Computed properties of Sc4IrCo3 (P4/mmm)

This crystal was modelled from Sc4RuCo3 (P4/mmm) by replacing Ru by Ir.

VASP relaxed the cell in PBEsol, with PBE PAW potentials (Sc_sv, Co, Ir), a 450 eV cutoff, Gaussian smearing of 0.1 eV. A copy was also relaxed with the machine-learned potential SevenNet-l3i5.

Computing times, on virtual CPUs of a shared Intel Xeon server
Method | k-points | One run
PBEsol (VASP) | 11×11×3 | not given
r2SCAN (Quantum ESPRESSO) | 11×11×3 | 10 min on 8 CPUs
SevenNet-l3i5 | n/a | under 1 s on 1 CPU
PBEsol+DMFT (w2dynamics) | 12×12×4 | not given
One run is the wall time to compute the 8-atom cell from scratch, at fixed geometry with those k-points, plus any analysis of its bands, orbitals and charges, which differs between methods. DMFT's k-points and times are for primitive cells, which can have fewer atoms, and one run covers its bands and all the iterations of its loop.

The properties listed below are for a state with no moment on Co. The density of states is a broadened average over interpolated bands, and can be 20% or more from the value at the Fermi level itself. A review of the runs doubts the density of states, as the average over energy may be far from the value at the Fermi level itself, and can even change the other way. A review of the runs doubts the density of states from PBEsol (VASP) and r2SCAN (Quantum ESPRESSO), as the k-mesh, or the interpolation on it, may be too coarse.

Property | PBEsol | SevenNet-l3i5
Formation energy (eV/atom) | −0.527 | −0.566
Volume per atom (Å³) | 14.98 | 15.67
Bulk modulus (GPa) | n/a | 136
Density of states at E_F (states/eV per atom) | 0.43 | n/a

It has no band gap in PBEsol. With 15×15×4 k-points in place of 11×11×3, PBEsol gives a density of states at E_F of 0.48 states/eV per atom. The hybrid HSE06 in the program VASP has no result, as it failed a test of convergence. Dynamical mean-field theory (PBEsol+DMFT in w2dynamics; U = 7.3 eV and J = 0.88 eV on Co d) describes the paramagnet at 600 K. Such results depend on U and J. The paramagnet is a Fermi liquid. It has a mass enhancement of 1.4 and no large unscreened d moment.

At 0 K, SevenNet-l3i5 finds no imaginary vibration in a supercell of 32 atoms.

The crystal is tetragonal (P4/mmm). Its primitive cell in extended XYZ format, in Å:
8
Lattice="3.1093 0 0 0 3.1093 0 0 0 12.3994" pbc="T T T"
Sc 0 0 1.519
Sc 0 0 10.88
Sc 0 0 4.569
Sc 0 0 7.83
Co 1.555 1.555 0
Co 1.555 1.555 3.04
Co 1.555 1.555 9.359
Ir 1.555 1.555 6.2